Relaxed structures from a DFT study of Al on Sc's site in Sc2O3 (Ia-3)

They can include metastable forms and reference structures, such as a clean host or a free molecule. Learned potentials proposed many of the starting structures, and made any amorphous part.

A periodic cell (AlO96Sc63, charge +2), relaxed in r2SCAN:
160
Lattice="-9.8336 -9.8336 0 -9.8336 0 -9.8336 0 -9.8336 -9.8336" pbc="T T T"
O -11.186 -11.003 -18.816
O -13.81 -13.33 -18.375
O -16.046 -15.677 -18.268
Sc -12.651 -14.738 -17.206
Sc -11.96 -9.832 -17.216
Sc -9.835 -7.379 -16.883
Sc -14.772 -12.286 -16.848
O -8.547 -8.984 -16.252
O -15.681 -18.277 -16.062
O -16.055 -13.797 -16.121
O -10.78 -11.233 -16.093
O -13.48 -10.763 -16.141
O -13.813 -16.14 -16.048
O -18.28 -16.078 -15.702
O -13.37 -13.46 -15.69
O -11.222 -8.548 -15.717
Sc -14.754 -14.755 -14.757
Sc -9.843 -14.732 -14.753
Sc -12.299 -11.941 -14.764
Sc -9.837 -9.853 -14.77
Sc -9.824 -4.958 -14.764
Sc -12.294 -16.851 -14.745
Sc -17.211 -12.64 -14.705
Sc -14.76 -9.83 -14.735
Sc -7.373 -7.736 -14.748
O -13.348 -18.386 -13.802
O -16.153 -16.061 -13.826
O -11.237 -13.451 -13.815
O -8.448 -11.119 -13.815
O -13.367 -8.543 -13.807
O -10.778 -16.137 -13.462
O -15.697 -13.375 -13.455
O -13.81 -11.23 -13.466
O -8.899 -8.44 -13.5
O -10.781 -6.319 -13.46
O -13.469 -15.687 -13.358
O -8.551 -13.809 -13.361
O -11.123 -10.763 -13.385
O -6.205 -8.9 -13.368
O -18.395 -13.844 -13.348
Sc -14.744 -17.215 -12.648
Sc -9.838 -12.29 -12.642
Sc -16.852 -14.794 -12.306
Sc -11.943 -14.742 -12.297
Sc -12.632 -9.826 -12.3
Sc -7.73 -9.838 -12.293
Sc -2.825 -9.846 -12.269
Sc -11.959 -4.945 -12.274
Sc -14.715 -12.308 -11.967
Sc -9.864 -17.181 -11.912
Sc -4.936 -12.288 -11.933
Sc -9.83 -7.381 -11.947
O -8.556 -15.698 -11.224
O -13.452 -13.811 -11.226
O -16.063 -10.817 -11.2
O -6.217 -10.762 -11.215
O -11.12 -8.886 -11.226
O -8.544 -5.851 -11.215
O -11.119 -18.807 -11.149
O -10.775 -13.351 -11.116
O -8.903 -11.223 -11.119
O -13.803 -8.438 -11.113
O -3.976 -8.435 -11.118
O -5.857 -6.336 -11.125
O -10.738 -3.487 -11.113
O -11.252 -16.048 -10.77
O -16.103 -13.515 -10.792
O -6.317 -13.455 -10.766
O -13.355 -11.119 -10.78
O -3.555 -11.112 -10.761
O -8.439 -8.541 -10.785
O -11.214 -6.19 -10.759
O -18.766 -11.078 -10.433
Sc -7.408 -16.85 -9.813
Sc -9.848 -14.737 -9.827
Sc -4.924 -14.733 -9.832
Sc -12.291 -12.638 -9.821
Sc -16.993 -12.072 -9.787
Sc -7.387 -11.934 -9.822
Sc -14.708 -9.817 -9.843
Sc -9.833 -9.83 -9.828
Sc -4.943 -9.824 -9.817
Al -0.217 -9.604 -9.82
Sc -12.274 -7.722 -9.821
Sc -2.509 -7.711 -9.827
Sc -7.374 -7.028 -9.823
Sc -4.88 -4.962 -9.839
Sc -9.817 -4.929 -9.83
Sc -12.307 -2.759 -9.841
O -8.665 -0.825 -8.963
O -8.452 -13.454 -8.881
O -11.23 -11.116 -8.874
O -16.121 -8.536 -8.922
O -6.328 -8.541 -8.864
O -13.352 -6.191 -8.902
O -3.519 -6.206 -8.87
O -8.418 -3.591 -8.865
O -0.904 -8.457 -8.591
O -8.908 -16.122 -8.538
O -13.833 -13.358 -8.541
O -15.702 -11.217 -8.503
O -5.872 -11.215 -8.523
O -10.764 -8.433 -8.527
O -8.897 -6.293 -8.534
O -11.129 -13.802 -8.43
O -8.555 -10.76 -8.429
O -13.455 -8.894 -8.435
O -3.638 -8.877 -8.429
O -6.202 -5.847 -8.438
O -11.123 -3.926 -8.442
Sc -14.729 -7.34 -7.751
Sc -9.888 -2.475 -7.783
Sc -9.835 -12.283 -7.705
Sc -4.933 -7.371 -7.696
Sc -7.727 -14.736 -7.37
Sc -16.754 -9.751 -7.353
Sc -11.924 -9.824 -7.358
Sc -7.721 -4.918 -7.352
Sc -2.807 -4.911 -7.361
Sc -7.043 -9.83 -7.349
Sc -9.831 -7.373 -7.002
Sc -4.897 -2.472 -6.99
O -13.449 -10.769 -6.298
O -8.551 -8.907 -6.253
O -1.283 -5.868 -6.318
O -11.126 -5.848 -6.32
O -6.203 -3.971 -6.296
O -8.898 -13.354 -6.175
O -10.746 -11.209 -6.164
O -5.866 -8.431 -6.17
O -3.981 -6.302 -6.19
O -8.909 -3.495 -6.228
O -6.306 -1.275 -5.859
O -6.352 -11.111 -5.806
O -11.207 -8.544 -5.815
O -8.44 -6.2 -5.84
O -3.516 -3.624 -5.839
Sc -12.3 -11.927 -4.92
Sc -9.835 -9.812 -4.855
Sc -7.382 -7.713 -4.888
Sc -2.463 -7.034 -4.921
Sc -4.921 -4.914 -4.896
Sc -7.384 -2.801 -4.914
Sc -4.904 -0.01 -4.894
O -6.305 -6.201 -3.964
O -1.394 -3.642 -3.979
O -8.436 -11.134 -3.691
O -8.887 -8.425 -3.567
O -5.865 -3.514 -3.621
O -3.98 -1.394 -3.62
O -11.128 -10.796 -3.485
O -6.217 -8.884 -3.458
O -3.624 -5.854 -3.509
Sc -9.928 -12.395 -2.868
Sc -4.91 -7.353 -2.785
Sc -7.033 -4.913 -2.453
Sc -7.696 -9.723 -2.363
O -3.615 -3.961 -1.385
O -5.871 -6.311 -1.272
O -8.61 -8.551 -0.812

A periodic cell (AlO48Sc31, charge +2), relaxed in HSE06:
80
Lattice="0 0 -9.8336 0 9.8336 0 9.8336 0 0" pbc="T T T"
Al 9.62 0.229 -9.832
Sc 2.436 2.807 -9.819
Sc 2.669 7.6 -9.791
O 8.476 8.65 -8.969
O 1.163 8.992 -8.986
O 3.547 1.302 -8.895
O 6.317 3.634 -8.898
O 1.407 6.245 -8.867
O 8.941 1.375 -8.59
O 5.848 6.325 -8.558
O 6.216 0.954 -8.451
O 0.936 3.563 -8.545
O 3.629 3.987 -8.455
O 8.537 5.905 -8.466
O 3.946 8.456 -8.493
Sc 9.773 7.341 -7.784
Sc 4.934 2.495 -7.734
Sc 7.735 -0.001 -7.385
Sc 2.117 4.926 -7.367
Sc 7.021 4.928 -7.379
Sc 2.922 0.086 -7.326
Sc 0.016 2.451 -7.045
Sc 4.921 7.356 -7
O 1.306 0.841 -6.363
O 8.549 3.961 -6.344
O 3.618 5.87 -6.288
O 6.207 8.896 -6.311
O 3.992 1.39 -6.203
O 5.864 3.537 -6.219
O 0.927 6.325 -6.215
O 8.916 8.443 -6.244
O 8.481 1.278 -5.868
O 1.393 3.588 -5.876
O 6.304 6.207 -5.865
O 3.51 8.561 -5.824
Sc 0.006 4.878 -4.957
Sc 7.362 7.733 -4.955
Sc 2.467 2.112 -4.905
Sc 7.38 2.796 -4.938
Sc 4.917 4.908 -4.925
Sc 2.458 7.025 -4.888
Sc 0.004 9.827 -4.9
Sc 4.936 9.821 -4.89
O 6.316 1.279 -3.975
O 3.534 3.606 -3.991
O 8.436 6.185 -4.013
O 1.387 8.522 -3.716
O 0.958 1.394 -3.627
O 8.886 3.513 -3.644
O 1.272 5.819 -3.554
O 3.965 6.283 -3.63
O 5.864 8.434 -3.636
O 8.539 8.866 -3.552
O 3.621 0.94 -3.495
O 6.209 3.969 -3.539
Sc 9.734 7.259 -2.908
Sc 4.935 2.463 -2.813
Sc 2.809 4.875 -2.482
Sc 7.71 4.883 -2.474
Sc 7.025 9.816 -2.461
Sc 2.143 0.093 -2.403
Sc 9.818 2.469 -2.105
Sc 4.933 7.353 -2.144
O 1.286 3.963 -1.394
O 6.234 5.864 -1.401
O 3.592 8.852 -1.369
O 8.547 0.864 -1.329
O 5.869 1.384 -1.292
O 3.966 3.498 -1.297
O 8.93 6.33 -1.317
O 8.442 3.622 -0.952
O 3.565 6.158 -0.966
O 6.272 8.544 -0.956
O 1.238 1.28 -0.86
O 0.906 8.583 -0.595
Sc 4.931 0.019 -0.008
Sc 7.346 2.119 -0.002
Sc 0.013 4.914 -0.018
Sc 4.946 4.888 -0.018
Sc 7.37 7.066 -0.028

A periodic cell (AlO48Sc31), relaxed in HSE06:
80
Lattice="0 0 -9.8336 0 9.8336 0 9.8336 0 0" pbc="T T T"
Sc 7.407 2.064 -9.819
Sc 2.441 2.791 -9.822
O 8.536 8.59 -9.006
O 3.548 1.296 -8.897
O 6.318 3.619 -8.895
O 1.386 6.236 -8.901
O 9.004 1.298 -8.592
O 5.862 6.317 -8.551
O 0.935 3.548 -8.54
O 8.543 5.889 -8.451
O 3.943 8.447 -8.548
O 1.242 9.005 -8.539
O 6.236 0.934 -8.447
O 3.621 3.975 -8.444
Sc 0.016 7.408 -7.772
Sc 4.926 2.462 -7.732
Sc 2.792 0.013 -7.395
Sc 2.103 4.928 -7.374
Sc 7.026 4.924 -7.383
Sc 7.768 9.815 -7.411
Sc 0.012 2.44 -7.043
Sc 4.908 7.38 -7.031
O 1.296 0.937 -6.288
O 8.547 3.969 -6.322
O 3.622 5.861 -6.304
O 6.215 8.892 -6.322
O 3.975 1.391 -6.213
O 5.861 3.531 -6.213
O 0.94 6.319 -6.218
O 8.898 8.444 -6.238
O 8.445 1.289 -5.891
O 1.39 3.622 -5.861
O 6.3 6.21 -5.864
O 3.514 8.548 -5.867
Sc -0.001 0 -4.921
Sc 4.916 -0.001 -4.918
Sc 2.461 2.104 -4.909
Sc 7.379 2.806 -4.926
Sc 4.915 4.916 -4.919
Sc 9.832 4.917 -4.92
Sc 2.452 7.029 -4.912
Sc 7.37 7.728 -4.931
O 6.316 1.286 -3.973
O 3.529 3.623 -3.975
O 8.44 6.209 -3.978
O 1.384 8.546 -3.949
O 0.933 1.387 -3.599
O 8.891 3.514 -3.62
O 3.97 6.302 -3.627
O 5.858 8.44 -3.626
O 8.536 8.895 -3.551
O 3.616 0.941 -3.517
O 6.209 3.971 -3.534
O 1.284 5.864 -3.518
Sc 4.922 2.453 -2.807
Sc 9.821 7.392 -2.795
Sc 2.806 4.909 -2.456
Sc 7.727 4.906 -2.464
Sc 2.062 0.016 -2.426
Sc 7.04 9.821 -2.444
Sc 9.814 2.424 -2.066
Sc 4.905 7.371 -2.108
O 1.288 3.944 -1.389
O 6.209 5.859 -1.394
O 3.597 8.899 -1.391
O 8.589 0.828 -1.3
O 5.887 1.386 -1.291
O 3.967 3.515 -1.288
O 8.894 6.287 -1.298
O 0.829 8.534 -1.245
O 8.443 3.598 -0.936
O 3.512 6.216 -0.943
O 6.285 8.537 -0.942
O 1.296 1.243 -0.83
Al 0.002 0.004 0
Sc 4.915 0 -0.003
Sc 4.915 4.917 -0.003
Sc 9.833 4.916 -0.003
Sc 7.39 7.043 -0.015
Sc 2.424 7.768 -0.022

A periodic cell (AlO48Sc31, charge +1, net moment 1 μB), relaxed in HSE06:
80
Lattice="0 0 -9.8336 0 9.8336 0 9.8336 0 0" pbc="T T T"
Al 9.766 0.039 -9.756
Sc 7.391 2.08 -9.824
Sc 2.46 2.782 -9.814
Sc 2.485 7.753 -9.785
O 8.518 8.607 -8.983
O 3.545 1.293 -8.899
O 6.319 3.626 -8.895
O 1.396 6.238 -8.903
O 8.993 1.317 -8.58
O 0.947 3.543 -8.551
O 5.866 6.324 -8.555
O 6.232 0.939 -8.454
O 3.621 3.969 -8.457
O 8.55 5.89 -8.469
O 3.952 8.447 -8.539
O 1.241 8.997 -8.525
Sc 0.014 7.407 -7.765
Sc 4.933 2.469 -7.73
Sc 2.791 0.019 -7.383
Sc 2.112 4.931 -7.379
Sc 7.033 4.929 -7.388
Sc 7.757 9.828 -7.396
Sc 0.015 2.451 -7.041
Sc 4.916 7.374 -7.024
O 1.298 0.945 -6.288
O 8.553 3.973 -6.325
O 3.628 5.862 -6.305
O 6.212 8.897 -6.321
O 3.978 1.397 -6.216
O 5.866 3.538 -6.213
O 0.945 6.322 -6.215
O 8.902 8.454 -6.235
O 8.455 1.293 -5.886
O 1.399 3.631 -5.875
O 6.304 6.215 -5.868
O 3.515 8.552 -5.856
Sc 4.935 0.007 -4.936
Sc 9.827 0.018 -4.927
Sc 2.474 2.133 -4.934
Sc 7.381 2.809 -4.933
Sc 0.009 4.899 -4.937
Sc 4.924 4.92 -4.922
Sc 2.469 7.019 -4.914
Sc 7.357 7.739 -4.94
O 6.322 1.291 -3.973
O 3.544 3.629 -3.975
O 8.442 6.206 -3.991
O 1.394 8.546 -3.894
O 0.957 1.403 -3.618
O 8.896 3.507 -3.624
O 3.971 6.294 -3.623
O 5.851 8.45 -3.628
O 8.533 8.899 -3.568
O 3.636 0.957 -3.529
O 6.223 3.983 -3.533
O 1.283 5.85 -3.533
Sc 9.782 7.354 -2.891
Sc 4.944 2.474 -2.812
Sc 2.154 0.063 -2.525
Sc 2.805 4.899 -2.456
Sc 7.731 4.9 -2.474
Sc 7.035 9.821 -2.443
Sc 9.803 2.406 -2.082
Sc 4.905 7.364 -2.111
O 1.293 3.885 -1.392
O 6.237 5.867 -1.394
O 3.546 8.882 -1.384
O 8.568 0.846 -1.282
O 5.877 1.386 -1.294
O 3.974 3.514 -1.289
O 8.962 6.347 -1.301
O 0.674 8.517 -1.156
O 1.289 1.11 -0.865
O 8.449 3.617 -0.946
O 3.525 6.21 -0.936
O 6.263 8.542 -0.94
Sc 4.92 0.013 -0.002
Sc 0.015 4.909 -0.004
Sc 4.927 4.914 -0.005
Sc 7.39 7.054 -0.013

A periodic cell (AlO48Sc31, charge +2), relaxed in DD-RSH-CAM:
80
Lattice="0 0 -9.8336 0 9.8336 0 9.8336 0 0" pbc="T T T"
Al 9.622 0.224 -9.831
Sc 2.436 2.804 -9.823
Sc 2.656 7.609 -9.79
O 8.475 8.647 -8.963
O 1.152 8.988 -8.995
O 3.549 1.304 -8.891
O 6.312 3.629 -8.892
O 1.403 6.25 -8.862
O 8.947 1.361 -8.595
O 6.223 0.958 -8.457
O 0.939 3.56 -8.547
O 3.623 3.981 -8.462
O 8.537 5.906 -8.472
O 5.85 6.315 -8.549
O 3.937 8.463 -8.49
Sc 9.772 7.344 -7.784
Sc 4.932 2.491 -7.738
Sc 2.11 4.923 -7.371
Sc 7.027 4.926 -7.378
Sc 7.735 9.83 -7.389
Sc 2.922 0.09 -7.322
Sc 0.016 2.447 -7.052
Sc 4.92 7.362 -7.001
O 1.309 0.846 -6.356
O 8.547 3.952 -6.339
O 3.609 5.875 -6.283
O 8.916 8.45 -6.25
O 6.214 8.893 -6.304
O 3.99 1.386 -6.205
O 5.866 3.542 -6.225
O 0.932 6.318 -6.225
O 8.488 1.28 -5.873
O 1.384 3.582 -5.881
O 6.298 6.213 -5.87
O 3.511 8.559 -5.828
Sc 0.005 4.878 -4.962
Sc 7.367 7.733 -4.957
Sc 2.461 2.108 -4.906
Sc 7.38 2.795 -4.937
Sc 4.917 4.91 -4.923
Sc 2.456 7.025 -4.887
Sc 0.003 9.825 -4.901
Sc 4.935 9.82 -4.891
O 6.312 1.279 -3.971
O 3.537 3.601 -3.991
O 8.443 6.19 -4.015
O 1.381 8.52 -3.713
O 0.961 1.384 -3.621
O 8.882 3.517 -3.64
O 1.275 5.823 -3.561
O 3.961 6.283 -3.626
O 5.869 8.441 -3.634
O 8.537 8.862 -3.554
O 3.62 0.945 -3.5
O 6.215 3.967 -3.542
Sc 9.734 7.254 -2.914
Sc 4.935 2.465 -2.81
Sc 2.811 4.875 -2.485
Sc 7.715 4.891 -2.474
Sc 7.029 9.812 -2.458
Sc 2.147 0.094 -2.404
Sc 9.823 2.467 -2.104
Sc 4.935 7.356 -2.143
O 1.291 3.965 -1.39
O 6.239 5.87 -1.393
O 3.589 8.851 -1.363
O 8.55 0.859 -1.316
O 5.877 1.38 -1.298
O 3.964 3.509 -1.302
O 8.928 6.329 -1.316
O 8.45 3.618 -0.957
O 3.57 6.167 -0.969
O 6.269 8.541 -0.956
O 1.232 1.282 -0.866
O 0.903 8.594 -0.571
Sc 4.933 0.023 -0.008
Sc 7.35 2.118 -0.003
Sc 0.014 4.915 -0.017
Sc 4.944 4.891 -0.017
Sc 7.367 7.069 -0.021

A periodic cell (AlO48Sc31), relaxed in DD-RSH-CAM:
80
Lattice="0 0 -9.8336 0 9.8336 0 9.8336 0 0" pbc="T T T"
Sc 7.411 2.059 -9.822
Sc 2.436 2.793 -9.818
O 8.536 8.588 -9.004
O 3.556 1.302 -8.898
O 6.314 3.614 -8.894
O 1.381 6.241 -8.9
O 9.004 1.293 -8.592
O 6.24 0.935 -8.455
O 0.938 3.558 -8.535
O 8.54 5.891 -8.457
O 5.865 6.314 -8.55
O 3.942 8.456 -8.543
O 1.243 9.005 -8.542
O 3.621 3.973 -8.449
Sc 0.012 7.411 -7.779
Sc 4.929 2.462 -7.729
Sc 2.791 0.019 -7.397
Sc 2.104 4.93 -7.373
Sc 7.028 4.924 -7.383
Sc 7.773 9.821 -7.414
Sc 0.017 2.441 -7.044
Sc 4.907 7.38 -7.031
O 1.299 0.94 -6.276
O 8.546 3.968 -6.314
O 3.62 5.864 -6.298
O 6.217 8.89 -6.32
O 3.972 1.388 -6.213
O 5.863 3.538 -6.215
O 0.941 6.316 -6.221
O 8.897 8.452 -6.244
O 8.457 1.291 -5.893
O 1.386 3.622 -5.861
O 6.295 6.213 -5.868
O 3.519 8.546 -5.869
Sc 4.916 0.001 -4.921
Sc 2.462 2.107 -4.904
Sc 7.378 2.803 -4.928
Sc 4.916 4.917 -4.92
Sc 9.833 4.917 -4.919
Sc 2.452 7.027 -4.912
Sc 7.37 7.728 -4.932
Sc -0.001 9.832 -4.917
O 6.313 1.285 -3.968
O 3.538 3.622 -3.971
O 8.444 6.21 -3.978
O 1.377 8.539 -3.945
O 0.934 1.381 -3.594
O 8.889 3.516 -3.619
O 3.968 6.294 -3.623
O 5.857 8.447 -3.626
O 8.531 8.894 -3.56
O 3.616 0.942 -3.519
O 6.211 3.969 -3.541
O 1.284 5.867 -3.522
Sc 4.925 2.453 -2.808
Sc 9.811 7.394 -2.794
Sc 2.801 4.907 -2.456
Sc 7.726 4.904 -2.467
Sc 2.058 0.014 -2.426
Sc 7.043 9.812 -2.44
Sc 9.819 2.422 -2.063
Sc 4.904 7.371 -2.109
O 1.289 3.943 -1.379
O 6.208 5.858 -1.391
O 3.591 8.898 -1.384
O 8.588 0.832 -1.297
O 5.89 1.377 -1.295
O 3.966 3.521 -1.289
O 8.894 6.273 -1.304
O 0.833 8.538 -1.249
O 8.451 3.591 -0.939
O 3.516 6.218 -0.946
O 6.274 8.532 -0.94
O 1.291 1.243 -0.831
Sc 4.915 0 -0.002
Al 9.832 -0.001 -0.002
Sc 4.916 4.917 -0.002
Sc 9.831 4.916 -0.001
Sc 7.396 7.04 -0.023
Sc 2.421 7.774 -0.015

A periodic cell (AlO48Sc31, charge +1, net moment 1 μB), relaxed in DD-RSH-CAM:
80
Lattice="0 0 -9.8336 0 9.8336 0 9.8336 0 0" pbc="T T T"
Al 9.773 0.052 -9.759
Sc 7.396 2.08 -9.827
Sc 2.455 2.778 -9.816
Sc 2.497 7.749 -9.775
O 8.535 8.608 -8.991
O 3.551 1.294 -8.895
O 6.314 3.622 -8.892
O 1.388 6.245 -8.904
O 9 1.306 -8.585
O 6.238 0.942 -8.459
O 0.949 3.55 -8.549
O 3.618 3.967 -8.463
O 8.55 5.901 -8.473
O 5.869 6.317 -8.547
O 3.953 8.453 -8.532
O 1.248 8.999 -8.535
Sc 0.017 7.416 -7.762
Sc 4.931 2.47 -7.731
Sc 2.788 0.022 -7.382
Sc 2.112 4.933 -7.382
Sc 7.037 4.93 -7.389
Sc 7.763 9.826 -7.401
Sc 0.02 2.448 -7.048
Sc 4.917 7.373 -7.022
O 1.302 0.947 -6.283
O 8.554 3.965 -6.323
O 3.622 5.867 -6.298
O 6.219 8.896 -6.316
O 3.976 1.392 -6.218
O 5.868 3.544 -6.219
O 0.949 6.318 -6.221
O 8.899 8.461 -6.238
O 8.462 1.295 -5.89
O 1.393 3.627 -5.881
O 6.298 6.22 -5.871
O 3.52 8.552 -5.856
Sc 4.937 0.005 -4.934
Sc 9.83 0.015 -4.925
Sc 2.471 2.134 -4.935
Sc 7.382 2.809 -4.934
Sc 0.008 4.899 -4.939
Sc 4.924 4.921 -4.922
Sc 2.465 7.025 -4.913
Sc 7.359 7.737 -4.942
O 6.317 1.296 -3.971
O 3.549 3.624 -3.977
O 8.445 6.205 -3.992
O 1.391 8.548 -3.866
O 0.959 1.402 -3.614
O 8.891 3.513 -3.623
O 3.965 6.293 -3.619
O 5.854 8.452 -3.625
O 8.528 8.893 -3.57
O 3.637 0.964 -3.534
O 6.224 3.978 -3.539
O 1.286 5.85 -3.539
Sc 9.772 7.337 -2.896
Sc 4.946 2.477 -2.807
Sc 2.164 0.087 -2.518
Sc 2.808 4.895 -2.459
Sc 7.729 4.896 -2.469
Sc 7.033 9.819 -2.443
Sc 9.809 2.412 -2.075
Sc 4.904 7.364 -2.111
O 1.299 3.895 -1.383
O 6.234 5.869 -1.391
O 3.533 8.88 -1.376
O 8.567 0.847 -1.279
O 5.88 1.382 -1.295
O 3.971 3.521 -1.29
O 8.942 6.323 -1.311
O 0.646 8.476 -1.143
O 1.279 1.125 -0.871
O 8.452 3.609 -0.947
O 3.529 6.213 -0.938
O 6.259 8.538 -0.944
Sc 4.921 0.014 -0.002
Sc 0.007 4.909 -0.006
Sc 4.928 4.916 -0.004
Sc 7.388 7.051 -0.017

A periodic cell (AlO48Sc31, charge +1, net moment 1 μB), relaxed in HSE06:
80
Lattice="0 0 -9.8336 0 9.8336 0 9.8336 0 0" pbc="T T T"
Sc 7.399 2.074 -9.824
Sc 2.446 2.804 -9.819
O 8.524 8.592 -8.999
O 3.566 1.301 -8.901
O 6.322 3.62 -8.898
O 1.385 6.289 -8.881
O 8.986 1.312 -8.606
O 5.855 6.32 -8.553
O 6.234 0.933 -8.455
O 0.942 3.567 -8.539
O 3.893 8.435 -8.548
O 1.157 9.159 -8.512
O 3.629 3.983 -8.444
O 8.536 5.883 -8.449
Sc 9.784 7.349 -7.756
Sc 4.941 2.473 -7.738
Sc 2.894 0.049 -7.356
Sc 2.108 4.93 -7.363
Sc 7.022 4.919 -7.375
Sc 7.761 9.817 -7.41
Sc 0.009 2.448 -7.052
Sc 4.916 7.366 -7.019
O 1.301 0.872 -6.349
O 8.55 3.968 -6.322
O 3.623 5.864 -6.296
O 6.218 8.886 -6.321
O 3.986 1.391 -6.208
O 5.868 3.53 -6.215
O 0.935 6.314 -6.209
O 8.905 8.438 -6.239
O 8.468 1.28 -5.892
O 1.394 3.597 -5.869
O 6.306 6.208 -5.861
O 3.529 8.548 -5.851
Sc 2.472 2.103 -4.902
Sc 7.387 2.797 -4.93
Sc 0.005 4.905 -4.917
Sc 4.922 4.911 -4.921
Sc 2.458 7.026 -4.895
Sc 7.381 7.723 -4.929
Sc 0.004 9.821 -4.908
Sc 4.936 9.824 -4.904
O 6.326 1.278 -3.97
O 3.533 3.61 -3.984
O 8.46 6.212 -3.968
O 1.391 8.539 -3.886
O 0.945 1.387 -3.62
O 8.894 3.513 -3.626
O 3.976 6.288 -3.626
O 5.876 8.437 -3.629
O 3.624 0.939 -3.511
O 6.214 3.967 -3.537
O 1.287 5.859 -3.515
O 8.554 8.887 -3.541
Sc 4.931 2.452 -2.811
Sc 9.814 7.372 -2.778
Sc 2.808 4.886 -2.474
Sc 7.73 4.902 -2.47
Sc 2.082 0.034 -2.41
Sc 7.045 9.817 -2.447
Sc 9.827 2.441 -2.08
Sc 4.932 7.364 -2.131
O 1.292 3.956 -1.385
O 6.214 5.854 -1.397
O 3.616 8.88 -1.403
O 8.585 0.838 -1.314
O 5.887 1.382 -1.293
O 3.975 3.512 -1.292
O 8.897 6.287 -1.291
O 0.869 8.549 -1.111
O 3.528 6.194 -0.958
O 8.454 3.6 -0.94
O 6.287 8.537 -0.946
O 1.287 1.268 -0.844
Sc 2.523 7.678 -0.067
Sc 4.928 0.006 -0.016
Al 9.759 0.067 -0.038
Sc 0.003 4.913 -0.01
Sc 4.934 4.898 -0.004
Sc 7.381 7.046 -0.021

A periodic cell (AlO48Sc31, charge +1, net moment 1 μB), relaxed in DD-RSH-CAM:
80
Lattice="0 0 -9.8336 0 9.8336 0 9.8336 0 0" pbc="T T T"
Sc 7.399 2.071 -9.828
Sc 2.444 2.8 -9.817
O 8.538 8.584 -8.997
O 3.571 1.304 -8.892
O 6.317 3.615 -8.896
O 1.374 6.305 -8.88
O 8.991 1.298 -8.608
O 5.855 6.314 -8.553
O 6.238 0.931 -8.462
O 0.944 3.578 -8.537
O 3.627 3.982 -8.453
O 8.531 5.877 -8.454
O 3.86 8.443 -8.549
O 1.139 9.191 -8.468
Sc 4.943 2.476 -7.736
Sc 9.769 7.331 -7.744
Sc 2.112 4.931 -7.362
Sc 7.021 4.916 -7.373
Sc 7.765 9.818 -7.412
Sc 2.898 0.063 -7.334
Sc 0.019 2.446 -7.05
Sc 4.91 7.367 -7.024
O 1.314 0.894 -6.32
O 8.55 3.966 -6.316
O 3.62 5.868 -6.291
O 6.219 8.884 -6.32
O 3.996 1.391 -6.203
O 5.871 3.536 -6.218
O 0.936 6.303 -6.212
O 8.902 8.444 -6.243
O 8.474 1.287 -5.899
O 1.391 3.602 -5.868
O 6.297 6.211 -5.868
O 3.541 8.55 -5.85
Sc 2.47 2.105 -4.896
Sc 7.389 2.799 -4.929
Sc 0.005 4.906 -4.913
Sc 4.922 4.91 -4.921
Sc 2.458 7.028 -4.897
Sc 7.38 7.721 -4.932
Sc 0.006 9.826 -4.911
Sc 4.94 9.826 -4.898
O 6.323 1.282 -3.968
O 3.541 3.611 -3.978
O 8.462 6.215 -3.968
O 1.384 8.538 -3.896
O 0.947 1.38 -3.607
O 8.894 3.519 -3.622
O 3.975 6.284 -3.627
O 5.88 8.441 -3.627
O 8.548 8.887 -3.551
O 3.622 0.941 -3.513
O 6.217 3.965 -3.545
O 1.293 5.864 -3.519
Sc 4.933 2.45 -2.809
Sc 9.816 7.381 -2.781
Sc 2.81 4.885 -2.478
Sc 7.731 4.9 -2.472
Sc 7.044 9.815 -2.45
Sc 2.077 0.024 -2.41
Sc 9.829 2.441 -2.078
Sc 4.938 7.358 -2.138
O 1.298 3.953 -1.379
O 6.22 5.856 -1.393
O 3.616 8.871 -1.404
O 8.581 0.837 -1.311
O 5.888 1.371 -1.294
O 3.972 3.514 -1.294
O 8.896 6.282 -1.296
O 0.871 8.553 -1.123
O 3.536 6.194 -0.965
O 8.46 3.595 -0.941
O 6.281 8.532 -0.946
O 1.28 1.265 -0.845
Al 9.752 0.062 -0.06
Sc 2.522 7.663 -0.093
Sc 4.922 0.004 -0.017
Sc 0.001 4.912 -0.015
Sc 4.937 4.895 -0.008
Sc 7.382 7.043 -0.024
